Relaxed structures from a DFT study of Cl on Sb's site in GaSb (F-43m)

They can include metastable forms and reference structures, such as a clean host or a free molecule. Learned potentials proposed many of the starting structures, and made any amorphous part.

A periodic cell (ClGa27Sb26, charge -3, net moment 1 μB), relaxed in HSE06:
54
Lattice="9.157 0 -9.157 0 9.157 -9.157 9.157 9.157 0" pbc="T T T"
Ga 15.249 15.294 -18.157
Sb 13.526 13.491 -17.066
Sb 16.962 16.975 -16.945
Cl 9.597 10.543 -15.622
Ga 15.21 12.315 -15.354
Ga 12.268 15.129 -15.414
Ga 9.19 6.244 -15.311
Ga 6.195 9.158 -15.319
Sb 10.823 7.808 -13.917
Sb 13.784 16.703 -13.877
Sb 13.778 10.66 -13.839
Sb 16.87 13.742 -13.844
Sb 10.709 13.766 -13.72
Sb 7.33 10.714 -13.443
Ga 9.203 9.161 -12.309
Ga 12.258 12.157 -12.272
Ga 15.334 15.23 -12.295
Ga 12.321 18.239 -12.301
Ga 9.229 3.165 -12.178
Ga 12.051 6.139 -12.209
Ga 15.256 9.186 -12.213
Ga 9.169 15.276 -12.191
Sb 10.742 16.788 -10.758
Sb 7.762 7.543 -10.747
Sb 13.758 7.582 -10.715
Sb 10.696 10.686 -10.707
Sb 16.88 10.664 -10.739
Sb 13.787 13.712 -10.748
Sb 7.596 13.794 -10.629
Sb 10.937 4.352 -10.505
Sb 4.421 10.594 -10.507
Ga 6.207 9.072 -9.259
Ga 9.298 5.975 -9.226
Ga 3.13 6.119 -9.224
Ga 12.241 9.124 -9.201
Ga 0.474 9.53 -9.174
Ga 9.172 12.229 -9.165
Ga 15.308 12.152 -9.218
Ga 2.504 11.075 -8.586
Sb 7.617 4.591 -7.665
Sb 4.68 7.612 -7.673
Sb 10.696 7.61 -7.653
Sb 7.621 10.689 -7.664
Sb 13.745 10.684 -7.653
Sb 10.715 13.794 -7.664
Ga 3.078 9.498 -6.578
Ga 3.061 3.073 -6.117
Ga 6.111 6.096 -6.099
Ga 9.186 9.187 -6.128
Ga 8.72 3.313 -5.666
Sb 7.649 7.651 -4.589
Sb 10.72 10.69 -4.563
Sb 4.527 4.631 -4.537
Ga 5.841 3.115 -2.779

A periodic cell (ClGa27Sb26, charge -4), relaxed in HSE06:
54
Lattice="9.157 0 -9.157 0 9.157 -9.157 9.157 9.157 0" pbc="T T T"
Ga 15.293 15.351 -18.166
Ga 11.518 11.423 -17.565
Sb 13.575 13.606 -17.065
Sb 16.996 16.974 -16.9
Cl 9.659 10.636 -15.459
Ga 15.159 12.265 -15.374
Ga 9.164 6.167 -15.286
Ga 6.207 9.161 -15.302
Sb 13.661 10.544 -13.999
Sb 10.798 7.762 -13.933
Sb 16.838 13.661 -13.83
Sb 13.792 16.734 -13.836
Sb 10.723 13.8 -13.728
Sb 7.314 10.729 -13.418
Ga 12.261 12.098 -12.366
Ga 9.192 9.137 -12.33
Ga 15.246 9.289 -12.259
Ga 15.328 15.193 -12.298
Ga 12.075 6.157 -12.236
Ga 3.179 9.113 -12.237
Ga 9.191 15.308 -12.192
Ga 9.221 3.111 -12.14
Sb 7.723 7.558 -10.758
Sb 13.79 7.621 -10.753
Sb 13.801 13.617 -10.791
Sb 16.977 10.543 -10.667
Sb 10.692 10.68 -10.744
Sb 7.602 13.81 -10.652
Sb 10.768 16.772 -10.728
Sb 10.924 4.427 -10.551
Sb 4.332 10.67 -10.4
Ga 6.152 9.084 -9.272
Ga 15.362 12.089 -9.251
Ga 12.326 15.206 -9.264
Ga 9.289 6.014 -9.238
Ga 12.254 9.136 -9.231
Ga 9.17 12.228 -9.194
Ga 0.653 9.46 -8.969
Sb 7.648 4.557 -7.692
Sb 4.698 7.544 -7.694
Sb 10.697 7.645 -7.669
Sb 7.616 10.684 -7.691
Sb 13.762 10.676 -7.66
Sb 10.724 13.769 -7.676
Ga 2.88 9.355 -6.812
Ga 12.275 6.036 -6.249
Ga 3.078 3.067 -6.116
Ga 6.157 6.069 -6.122
Ga 9.179 9.198 -6.129
Ga 8.688 3.373 -5.614
Sb 7.642 7.665 -4.591
Sb 10.734 10.684 -4.56
Sb 4.561 4.625 -4.543
Ga 5.809 3.085 -2.736

A periodic cell (ClGa27Sb26, charge +2), relaxed in DD-RSH-CAM:
54
Lattice="9.157 0 -9.157 0 9.157 -9.157 9.157 9.157 0" pbc="T T T"
Cl 10.691 10.368 -16.851
Sb 13.77 13.766 -16.716
Sb 16.801 16.787 -16.745
Sb 10.636 7.622 -13.741
Sb 7.606 10.644 -13.71
Sb 13.725 10.714 -13.747
Sb 16.783 13.745 -13.726
Sb 10.753 13.771 -13.693
Sb 13.754 16.804 -13.73
Ga 6.11 6.115 -12.209
Ga 9.18 9.171 -12.179
Ga 12.216 12.189 -12.171
Sb 10.615 4.601 -10.716
Sb 7.631 7.644 -10.694
Sb 13.734 7.632 -10.682
Sb 4.595 10.634 -10.705
Sb 10.69 10.686 -10.661
Sb 16.813 10.702 -10.665
Sb 7.636 13.741 -10.676
Sb 13.752 13.741 -10.693
Sb 10.724 16.784 -10.68
Ga 9.16 6.149 -9.152
Ga 12.213 9.149 -9.159
Ga 9.155 12.208 -9.161
Ga 15.23 12.178 -9.166
Ga 12.202 15.216 -9.163
Ga 9.15 18.249 -9.174
Ga 6.139 9.162 -9.144
Sb 7.588 4.606 -7.698
Sb 4.574 7.617 -7.687
Sb 10.685 7.649 -7.633
Sb 7.651 10.683 -7.631
Sb 13.714 10.684 -7.636
Sb 10.684 13.715 -7.636
Ga 6.087 6.122 -6.093
Ga 12.21 6.158 -6.103
Ga 3.11 9.059 -6.057
Ga 9.155 9.148 -6.106
Ga 15.238 9.169 -6.127
Ga 6.145 12.189 -6.099
Ga 12.209 12.207 -6.107
Ga 9.164 15.217 -6.114
Ga 8.924 3.316 -5.865
Sb 4.567 4.582 -4.588
Sb 7.631 7.633 -4.583
Sb 10.679 10.681 -4.603
Ga 3.062 6.118 -3.062
Ga 12.191 9.16 -3.088
Ga 9.153 12.184 -3.089
Ga 6.098 3.084 -3.047
Ga 9.143 6.125 -3.036
Ga 6.109 9.141 -3.049
Ga 3.262 3.277 -0.204
Ga 6.119 6.123 -0.008

A periodic cell (ClGa27Sb26, charge +1, net moment 1 μB), relaxed in DD-RSH-CAM:
54
Lattice="9.157 0 -9.157 0 9.157 -9.157 9.157 9.157 0" pbc="T T T"
Cl 10.654 10.405 -16.813
Sb 13.748 13.759 -16.766
Sb 16.793 16.785 -16.748
Sb 13.721 10.71 -13.753
Sb 10.642 7.629 -13.74
Sb 7.637 10.693 -13.739
Sb 16.782 13.731 -13.723
Sb 10.709 13.761 -13.724
Sb 13.746 16.805 -13.727
Ga 6.109 6.112 -12.209
Ga 9.155 9.177 -12.2
Ga 12.204 12.211 -12.199
Sb 10.665 4.604 -10.693
Sb 7.627 7.648 -10.69
Sb 13.734 7.644 -10.684
Sb 4.575 10.693 -10.68
Sb 10.687 10.688 -10.68
Sb 16.809 10.707 -10.662
Sb 7.635 13.743 -10.681
Sb 13.751 13.731 -10.692
Sb 10.723 16.785 -10.679
Ga 9.157 6.136 -9.16
Ga 6.117 9.178 -9.164
Ga 12.209 9.16 -9.154
Ga 9.154 12.206 -9.163
Ga 12.21 15.221 -9.159
Ga 9.136 18.239 -9.178
Ga 6.101 3.051 -9.145
Sb 7.625 4.603 -7.653
Sb 4.575 7.63 -7.678
Sb 10.686 7.643 -7.629
Sb 7.637 10.688 -7.63
Sb 13.735 10.685 -7.632
Sb 10.684 13.718 -7.632
Ga 6.101 0.017 -6.099
Ga 3.057 3.045 -6.102
Ga 6.093 6.121 -6.096
Ga 12.218 6.136 -6.1
Ga 3.089 9.072 -6.071
Ga 9.161 9.161 -6.106
Ga 6.118 12.212 -6.113
Ga 9.159 15.222 -6.104
Ga 9.097 3.143 -6.043
Sb 4.571 4.587 -4.587
Sb 7.631 7.643 -4.584
Sb 10.683 10.686 -4.581
Ga 3.059 0.016 -3.059
Ga 0.013 3.052 -3.057
Ga 6.102 3.08 -3.056
Ga 3.065 6.122 -3.064
Ga 6.108 9.156 -3.051
Ga 9.144 6.123 -3.045
Ga 3.112 3.14 -0.06
Ga 6.116 6.123 -0.014

A periodic cell (ClGa27Sb26), relaxed in DD-RSH-CAM:
54
Lattice="9.157 0 -9.157 0 9.157 -9.157 9.157 9.157 0" pbc="T T T"
Cl 10.6 11.699 -16.875
Sb 13.853 13.838 -16.71
Sb 16.864 16.753 -16.694
Ga 6.145 9.165 -15.253
Sb 13.492 10.42 -13.991
Sb 10.612 7.567 -13.788
Sb 7.696 10.729 -13.776
Sb 16.729 13.538 -13.687
Sb 13.799 16.815 -13.687
Sb 10.771 13.839 -13.626
Ga 12.25 12.054 -12.321
Ga 9.166 9.14 -12.236
Ga 3.073 9.16 -12.183
Ga 15.255 9.242 -12.226
Ga 6.123 12.212 -12.202
Ga 15.27 15.167 -12.213
Sb 10.6 4.663 -10.806
Sb 7.588 7.646 -10.734
Sb 13.758 7.641 -10.707
Sb 10.693 10.654 -10.702
Sb 13.799 13.538 -10.749
Sb 7.657 13.73 -10.668
Sb 4.547 10.728 -10.631
Sb 10.794 16.746 -10.616
Sb 17.015 10.398 -10.467
Ga 12.325 3.429 -9.275
Ga 9.137 6.162 -9.187
Ga 6.087 9.144 -9.157
Ga 12.226 9.137 -9.165
Ga 15.375 12.041 -9.211
Ga 9.172 12.17 -9.157
Ga 12.306 15.076 -9.231
Ga 0.653 8.921 -8.519
Sb 7.519 4.666 -7.722
Sb 4.537 7.575 -7.707
Sb 10.689 7.63 -7.637
Sb 7.627 10.655 -7.634
Sb 13.758 10.658 -7.636
Sb 10.694 13.695 -7.631
Ga 2.503 8.945 -6.66
Ga 6.056 6.151 -6.088
Ga 12.247 6.18 -6.077
Ga 9.161 9.137 -6.1
Ga 6.003 12.051 -6.079
Ga 12.219 12.171 -6.105
Ga 9.05 3.43 -6
Ga 9.087 15.076 -6.026
Sb 4.581 4.56 -4.587
Sb 7.62 7.644 -4.564
Sb 10.69 10.658 -4.566
Ga 3.076 6.147 -3.112
Ga 9.154 6.175 -2.981
Ga 9.111 12.042 -2.954
Ga 6.185 6.174 -0.015

A periodic cell (ClGa27Sb26, charge -1, net moment 1 μB), relaxed in DD-RSH-CAM:
54
Lattice="9.157 0 -9.157 0 9.157 -9.157 9.157 9.157 0" pbc="T T T"
Ga 9.747 9.18 -17.74
Cl 10.66 11.981 -16.812
Sb 16.902 16.783 -16.752
Sb 13.87 13.803 -16.739
Ga 11.629 9.197 -15.847
Ga 15.297 18.256 -15.271
Ga 12.234 15.261 -15.247
Sb 13.494 10.388 -13.989
Sb 10.668 7.624 -13.842
Sb 7.663 10.667 -13.753
Sb 16.758 13.535 -13.706
Sb 13.784 16.755 -13.699
Sb 10.74 13.806 -13.61
Ga 12.261 12.04 -12.324
Ga 9.179 9.088 -12.235
Ga 15.265 9.293 -12.218
Ga 6.12 12.201 -12.208
Ga 15.272 15.129 -12.211
Ga 12.212 18.252 -12.183
Ga 9.164 15.336 -12.128
Sb 10.641 4.633 -10.813
Sb 7.603 7.593 -10.719
Sb 13.779 7.642 -10.725
Sb 10.693 10.637 -10.706
Sb 4.575 10.668 -10.665
Sb 13.778 13.536 -10.724
Sb 7.653 13.725 -10.669
Sb 10.733 16.775 -10.579
Sb 17.028 10.389 -10.451
Ga 9.153 6.092 -9.174
Ga 12.231 9.112 -9.173
Ga 15.375 12.035 -9.205
Ga 9.175 12.161 -9.156
Ga 12.295 15.122 -9.22
Ga 6.194 15.338 -9.16
Ga 6.09 9.091 -9.145
Sb 7.511 4.64 -7.684
Sb 4.481 7.631 -7.655
Sb 10.69 7.6 -7.635
Sb 7.624 10.639 -7.637
Sb 13.759 10.637 -7.632
Sb 10.695 13.7 -7.629
Ga 6.034 6.174 -6.104
Ga 9.152 9.113 -6.095
Ga 6.004 12.036 -6.067
Ga 12.217 12.159 -6.105
Ga 9.101 15.124 -6.034
Ga 9.008 3.374 -5.948
Sb 4.578 4.563 -4.588
Sb 10.694 10.633 -4.563
Sb 7.602 7.642 -4.545
Ga 3.063 6.169 -3.13
Ga 9.118 12.033 -2.951
Ga 3.223 3.37 -0.16

A periodic cell (ClGa27Sb26, charge -2), relaxed in DD-RSH-CAM:
54
Lattice="9.157 0 -9.157 0 9.157 -9.157 9.157 9.157 0" pbc="T T T"
Ga 15.35 15.352 -18.302
Ga 9.724 9.409 -17.759
Sb 13.867 13.783 -16.766
Sb 16.921 16.836 -16.802
Cl 10.745 12.185 -16.733
Ga 11.614 9.392 -15.846
Ga 12.211 15.205 -15.261
Ga 15.276 18.224 -15.292
Ga 18.252 15.187 -15.197
Sb 13.486 10.386 -13.985
Sb 10.706 7.662 -13.853
Sb 7.629 10.616 -13.727
Sb 16.758 13.56 -13.721
Sb 13.754 16.721 -13.722
Sb 10.707 13.779 -13.606
Ga 12.198 6.168 -12.28
Ga 12.25 12.038 -12.31
Ga 9.184 9.052 -12.218
Ga 15.246 9.344 -12.227
Ga 6.113 12.197 -12.204
Ga 15.26 15.129 -12.211
Ga 12.187 18.221 -12.195
Ga 9.174 15.349 -12.124
Sb 10.653 4.595 -10.807
Sb 7.616 7.55 -10.696
Sb 13.778 7.641 -10.731
Sb 4.591 10.617 -10.685
Sb 10.671 10.635 -10.691
Sb 13.752 13.56 -10.713
Sb 7.643 13.737 -10.674
Sb 10.68 16.826 -10.553
Sb 17.005 10.385 -10.47
Ga 9.163 6.035 -9.156
Ga 12.22 9.098 -9.175
Ga 15.35 12.034 -9.214
Ga 12.283 15.187 -9.212
Ga 6.098 9.056 -9.126
Ga 9.168 12.184 -9.148
Sb 7.512 4.597 -7.664
Sb 10.682 7.58 -7.634
Sb 4.462 7.672 -7.601
Sb 7.628 10.637 -7.64
Sb 13.737 10.634 -7.628
Sb 10.686 13.736 -7.629
Ga 6.038 6.17 -6.116
Ga 9.145 9.098 -6.093
Ga 6.002 12.037 -6.066
Ga 12.204 12.181 -6.111
Ga 8.98 3.303 -5.92
Sb 4.577 4.568 -4.584
Sb 10.693 10.633 -4.576
Sb 7.588 7.642 -4.535
Ga 9.102 12.035 -2.969
Ga 3.239 3.305 -0.179

A periodic cell (ClGa27Sb26, charge -3, net moment 1 μB), relaxed in DD-RSH-CAM:
54
Lattice="9.157 0 -9.157 0 9.157 -9.157 9.157 9.157 0" pbc="T T T"
Ga 15.25 15.289 -18.15
Ga 11.647 11.09 -17.731
Sb 13.511 13.48 -17.08
Sb 16.966 16.983 -16.954
Cl 9.59 10.542 -15.618
Ga 15.207 12.317 -15.36
Ga 12.266 15.129 -15.422
Ga 9.192 6.249 -15.313
Ga 6.203 9.164 -15.321
Sb 10.832 7.814 -13.921
Sb 13.792 16.7 -13.889
Sb 13.773 10.658 -13.842
Sb 16.871 13.745 -13.844
Sb 10.716 13.759 -13.726
Sb 7.315 10.716 -13.429
Ga 9.206 9.167 -12.317
Ga 12.257 12.152 -12.269
Ga 15.333 15.232 -12.294
Ga 12.325 18.235 -12.305
Ga 9.233 3.167 -12.175
Ga 12.046 6.135 -12.209
Ga 15.258 9.186 -12.214
Ga 9.175 15.275 -12.196
Sb 7.775 7.541 -10.756
Sb 10.739 16.794 -10.753
Sb 13.761 7.578 -10.716
Sb 10.694 10.684 -10.705
Sb 16.882 10.661 -10.734
Sb 13.787 13.71 -10.748
Sb 7.603 13.797 -10.631
Sb 10.949 4.342 -10.489
Sb 4.411 10.592 -10.495
Ga 6.213 9.068 -9.262
Ga 9.304 5.976 -9.224
Ga 3.129 6.119 -9.224
Ga 12.243 9.125 -9.202
Ga 0.471 9.531 -9.168
Ga 15.305 12.147 -9.218
Ga 9.173 12.229 -9.164
Sb 7.623 4.582 -7.672
Sb 4.675 7.616 -7.67
Sb 10.694 7.619 -7.652
Sb 7.621 10.688 -7.666
Sb 13.743 10.682 -7.65
Sb 10.716 13.795 -7.663
Ga 3.071 9.498 -6.576
Ga 3.06 3.072 -6.117
Ga 6.118 6.095 -6.105
Ga 9.183 9.189 -6.125
Ga 8.718 3.307 -5.664
Sb 7.65 7.649 -4.589
Sb 10.721 10.689 -4.562
Sb 4.53 4.635 -4.544
Ga 5.827 3.125 -2.766

A periodic cell (ClGa27Sb26, charge -4), relaxed in DD-RSH-CAM:
54
Lattice="9.157 0 -9.157 0 9.157 -9.157 9.157 9.157 0" pbc="T T T"
Ga 15.297 15.353 -18.16
Ga 11.501 11.447 -17.545
Sb 13.562 13.597 -17.087
Sb 17.009 16.985 -16.91
Cl 9.648 10.625 -15.449
Ga 15.147 12.266 -15.38
Ga 9.162 6.169 -15.285
Ga 6.215 9.166 -15.307
Sb 13.65 10.53 -14.015
Sb 10.809 7.767 -13.942
Sb 16.838 13.652 -13.832
Sb 13.798 16.732 -13.845
Sb 10.731 13.798 -13.733
Sb 7.298 10.725 -13.401
Ga 12.263 12.088 -12.372
Ga 9.197 9.138 -12.337
Ga 15.241 9.297 -12.26
Ga 15.329 15.19 -12.301
Ga 12.073 6.155 -12.236
Ga 3.186 9.116 -12.238
Ga 9.194 15.31 -12.196
Ga 9.224 3.112 -12.129
Sb 7.731 7.554 -10.764
Sb 13.795 7.616 -10.756
Sb 13.801 13.61 -10.795
Sb 16.987 10.528 -10.659
Sb 10.691 10.68 -10.744
Sb 7.604 13.814 -10.654
Sb 10.767 16.779 -10.723
Sb 10.943 4.415 -10.537
Sb 4.31 10.676 -10.376
Ga 6.154 9.085 -9.276
Ga 15.364 12.081 -9.254
Ga 12.328 15.206 -9.264
Ga 9.298 6.011 -9.238
Ga 12.255 9.133 -9.234
Ga 9.17 12.23 -9.194
Ga 0.66 9.469 -8.963
Sb 7.657 4.547 -7.699
Sb 4.697 7.548 -7.689
Sb 10.693 7.652 -7.668
Sb 7.614 10.688 -7.692
Sb 13.759 10.676 -7.66
Sb 10.723 13.773 -7.675
Ga 2.868 9.357 -6.822
Ga 12.276 6.034 -6.26
Ga 3.078 3.07 -6.115
Ga 6.166 6.065 -6.124
Ga 9.176 9.205 -6.126
Ga 8.683 3.368 -5.605
Sb 7.64 7.669 -4.589
Sb 10.735 10.686 -4.555
Sb 4.564 4.628 -4.545
Ga 5.793 3.092 -2.717

A periodic cell (ClGa27Sb26), relaxed in HSE06:
54
Lattice="9.157 0 -9.157 0 9.157 -9.157 9.157 9.157 0" pbc="T T T"
Cl 10.647 9.697 -16.733
Sb 13.716 13.812 -16.737
Sb 16.708 16.701 -16.736
Ga 15.248 12.226 -15.273
Ga 6.218 9.278 -15.195
Ga 12.309 15.423 -15.167
Sb 7.868 10.923 -13.962
Sb 13.703 10.677 -13.779
Sb 10.743 13.795 -13.777
Sb 16.764 13.731 -13.704
Sb 13.808 16.968 -13.66
Sb 10.637 7.542 -13.648
Ga 9.107 9.281 -12.31
Ga 9.182 3.074 -12.184
Ga 6.112 6.158 -12.203
Ga 6.104 12.108 -12.201
Ga 12.208 12.222 -12.231
Ga 3.095 9.266 -12.102
Sb 10.727 16.693 -10.757
Sb 10.632 4.67 -10.652
Sb 13.739 7.656 -10.676
Sb 7.56 7.822 -10.748
Sb 10.689 10.695 -10.706
Sb 7.61 13.7 -10.709
Sb 13.774 13.726 -10.709
Sb 16.847 10.683 -10.635
Sb 4.338 10.895 -10.437
Ga 9.045 17.997 -9.264
Ga 9.068 6.279 -9.243
Ga 6.003 9.273 -9.183
Ga 9.155 12.203 -9.17
Ga 12.22 15.198 -9.162
Ga 6.141 3.066 -9.14
Ga 12.212 9.194 -9.144
Ga 11.707 3.314 -8.652
Sb 7.684 4.646 -7.679
Sb 4.661 7.532 -7.67
Sb 10.695 7.659 -7.631
Sb 7.619 10.699 -7.63
Sb 13.773 10.696 -7.623
Sb 10.688 13.699 -7.628
Ga 9.796 3.343 -6.735
Ga 3.075 3.046 -6.093
Ga 6.156 6.055 -6.06
Ga 9.181 9.191 -6.113
Ga 9.157 15.206 -6.098
Ga 3.179 8.829 -5.972
Sb 7.649 7.652 -4.586
Sb 10.694 10.701 -4.553
Sb 4.609 4.544 -4.548
Ga 9.126 6.053 -3.096
Ga 3.098 6.069 -3.015
Ga 6.12 9.158 -3.05
Ga 6.08 6.066 -0.038
